Computed properties of TiPd3SiGe (P-6m2)

TiPd3SiGe was derived from CoNi3SiGe (P-6m2; itself made from Ni2Si by substitution) by replacing Co by Ti, then replacing Ni by Pd.

We optimised the atoms and lattice with plane-wave r2SCAN in VASP, keeping the symmetry. We then ran RPA@r2SCAN (VASP) on the result. For comparison we relaxed it with PBEsol (VASP) and the machine-learned potential MACE-MPA-0.

Computing times, on virtual CPUs of a shared Intel Xeon server
Method | k-points | One run
r2SCAN (VASP) | 10×10×7 | not given
r2SCAN (GPAW) | 10×10×7 | 2.4 min on 6 CPUs
PBEsol (VASP) | 10×10×7 | not given
mBEEF (VASP) | 10×10×7 | not given
SCAN (VASP) | 10×10×7 | not given
RPA@r2SCAN (VASP) | n/a | not given
MACE-MPA-0 | n/a | under 1 s on 1 CPU
One run is the wall time to compute the 6-atom cell from scratch, at fixed geometry with those k-points, plus any analysis of its bands, orbitals and charges, which differs between methods. The RPA's time for a cell covers about twenty starts of its program, on the primitive cell and several k-meshes, which count as one run.

A machine-learned potential finds that this structure, once disturbed, distorts and gains at least 85 meV per atom. The RPA's numerical error is about 5 meV per atom in a crystal with a clear gap and 15 in one without, or at times three times that, so it doesn't resolve smaller differences. The density of states is a broadened average over interpolated bands, and can be 20% or more from the value at the Fermi level itself.

The crystal is hexagonal (P-6m2). Its primitive cell in fractional coordinates:
a, b, c = 4.356, 4.356, 5.422 Å; α, β, γ = 90°, 90°, 120°
Si 0.3333 0.6667 0.5
Ti 0.3333 0.6667 0
Pd 0.6667 0.3333 0.5
Pd 0 0 0.2485
Pd 0 0 0.7515
Ge 0.6667 0.3333 0

At 0 K, MACE-MPA-0 finds it unstable against strain.

Method | Formation energy (eV/atom) | Volume per atom (Å³) | Density of states at E_F (states/eV per atom)
r2SCAN | −0.439 | 14.85 | 0.57
PBEsol | −0.511 | 14.52 | 0.63
RPA@r2SCAN | −0.445 | n/a | n/a
MACE-MPA-0 | −0.432 | 15.09 | n/a

It has no band gap in r2SCAN, and the states at the Fermi level are mainly Ti d and Pd d.